Relaxed structures: ZrSn2Se6

In ZrSn2Se6, every Se atom was replaced by S or Te. Each began in the structure of ZrSn2Se6, and the atoms and the lattice relaxed within its symmetry.

ZrSn2Se6 (P-3m1), relaxed in rev-vdW-DF2 (VASP) (doubtful: two programs disagree under rev-vdW-DF2):
{"group": "P-3m1", "cell": {"a": 3.831, "c": 18.387}, "sites": [["Se", "2d", "1/3", "2/3", 0.2542], ["Se", "2d", "1/3", "2/3", 0.5852], ["Se", "2d", "1/3", "2/3", 0.9209], ["Sn", "2c", 0, 0, 0.1668], ["Zr", "1b", 0, 0, 0.5]]}

ZrSn2Te6 (P-3m1), relaxed in rev-vdW-DF2 (VASP) (doubtful: two programs disagree under rev-vdW-DF2):
{"group": "P-3m1", "cell": {"a": 4.071, "c": 19.621}, "sites": [["Sn", "2c", 0, 0, 0.1639], ["Te", "2d", "1/3", "2/3", 0.256], ["Te", "2d", "1/3", "2/3", 0.589], ["Te", "2d", "1/3", "2/3", 0.9314], ["Zr", "1b", 0, 0, 0.5]]}

ZrSn2S6 (P-3m1), held on the lattice of ZrSn2Se6, relaxed in r2SCAN+D3(BJ) (VASP) (doubtful: two programs disagree under rev-vdW-DF2):
{"group": "P-3m1", "cell": {"a": 3.813, "c": 18.602}, "sites": [["S", "2d", "1/3", "2/3", 0.2457], ["S", "2d", "1/3", "2/3", 0.5742], ["S", "2d", "1/3", "2/3", 0.9064], ["Sn", "2c", 0, 0, 0.1697], ["Zr", "1b", 0, 0, 0.5]]}

ZrSn2S6 (P-3m1), held on the lattice of ZrSn2Se6, relaxed in rev-vdW-DF2 (VASP) (doubtful: two programs disagree under rev-vdW-DF2):
{"group": "P-3m1", "cell": {"a": 3.831, "c": 18.387}, "sites": [["S", "2d", "1/3", "2/3", 0.2478], ["S", "2d", "1/3", "2/3", 0.5752], ["S", "2d", "1/3", "2/3", 0.909], ["Sn", "2c", 0, 0, 0.1694], ["Zr", "1b", 0, 0, 0.5]]}
